AuYTe2 (R3m)

AuYTe2 was built from AuInTe2 (R3m; itself made from CdTe by substitution) by replacing In by Y.

Method
We optimised the atoms and lattice with plane-wave PBE in VASP, keeping the symmetry. We then ran r2SCAN (GPAW) on the result. For comparison we relaxed it with the machine-learned potential PET-OMat-S and PW91 (GPAW).

Computing times, on virtual CPUs of a shared server
Method | k-points | One run
PBE (VASP) | 9×9×9 | not given
PW91 (GPAW) | 9×9×9 | 2.2 min on 6 CPUs
r2SCAN (GPAW) | 9×9×9 | 11 min on 6 CPUs
PET-OMat-S | n/a | under 1 s on 1 CPU
One run is the wall time to compute the 4-atom cell from scratch, at fixed geometry with those k-points, plus any analysis of its bands, orbitals and charges, which differs between methods.

An atom moved by 0.8 Å as the cell relaxed, so its bonds may not be those that it was built with. A machine-learned potential finds that this structure, once disturbed, distorts and gains at least 163 meV per atom. The density of states is a broadened average over interpolated bands, and can be 20% or more from the value at the Fermi level itself. The orbitals' densities at the program's own Fermi level add up to more than the PBE density of states. Two such values in three are over 10% too low, and some by half. The Fermi velocity is from interpolated bands, which at times puts it 10 to 20% too low.

Structure
data_AuYTe2
_symmetry_space_group_name_H-M 'R3m'
_symmetry_Int_Tables_number 160
_cell_length_a 4.605
_cell_length_b 4.605
_cell_length_c 24.31
_cell_angle_alpha 90
_cell_angle_beta 90
_cell_angle_gamma 120
loop_
_atom_site_label
_atom_site_fract_x
_atom_site_fract_y
_atom_site_fract_z
Y1 0 0 0.4769
Te1 0 0 0.8669
Te2 0 0 0.3562
Au1 0 0 0.0501

Stability
At 0 K, local-orbital PBE in the program CP2K finds a vibration that is very soft or unstable.

Properties
Property | Method and value
Formation energy (eV/atom) | PBE gives −0.747, PET-OMat-S gives −0.758, PW91 gives −0.770
Volume per atom (Å³) | PBE gives 37.20, PET-OMat-S gives 37.69, PW91 gives 36.38
Density of states at E_F (states/eV per atom) | PBE gives 0.27, r2SCAN gives 0.20, PW91 gives 0.28
Highest phonon at Γ (cm⁻¹) | PET-OMat-S gives 209
Mean Fermi velocity (10⁵ m/s) | PBE gives 2.0, r2SCAN gives 2.0, PW91 gives 2.0

It has no band gap in PBE, and the states at the Fermi level are mainly Y d and Te p.